MgZn4O5 (Imm2)

The starting structure is that of ZnO (F-43m), with 1/5 of the Zn replaced by Mg in one ordered arrangement.

How was it computed?
PBEsol: plane-wave DFT (Quantum ESPRESSO), gave the structure
SevenNet-0: machine-learned potential, relaxed for itself

Computing times, on virtual CPUs of a shared server
Method | k-points | One run
PBEsol (Quantum ESPRESSO) | 8×8×8 | 1.8 min on 8 CPUs
SevenNet-0 | n/a | under 1 s on 1 CPU
One run is the wall time to compute the 10-atom cell from scratch, at fixed geometry with those k-points, plus any analysis of its bands, orbitals and charges, which differs between methods.

Where are the atoms?
data_MgZn4O5
_symmetry_space_group_name_H-M 'Imm2'
_symmetry_Int_Tables_number 44
_cell_length_a 3.229
_cell_length_b 16.102
_cell_length_c 4.538
_cell_angle_alpha 90
_cell_angle_beta 90
_cell_angle_gamma 90
loop_
_atom_site_label
_atom_site_fract_x
_atom_site_fract_y
_atom_site_fract_z
O1 0 0.4006 0.7512
O2 0 0.1998 0.7486
O3 0 0 0.749
Mg1 0 0.5 0.0044
Zn1 0 0.0999 0.0009
Zn2 0 0.2999 0.9976

Mg has 4 O at 1.96 to 1.97 Å; Zn has 4 O at 1.97 to 1.98 Å.

What does the calculation predict?
Formation energy (eV/atom): PBEsol gives −1.705
Bulk modulus (GPa): SevenNet-0 gives 126

What has been measured?
A sample of this composition has been made, with a cell that fits P63mc (Tsay et al., 2023).

What is known of its stability?
At 0 K, SevenNet-0 finds no imaginary vibration in a supercell of 80 atoms.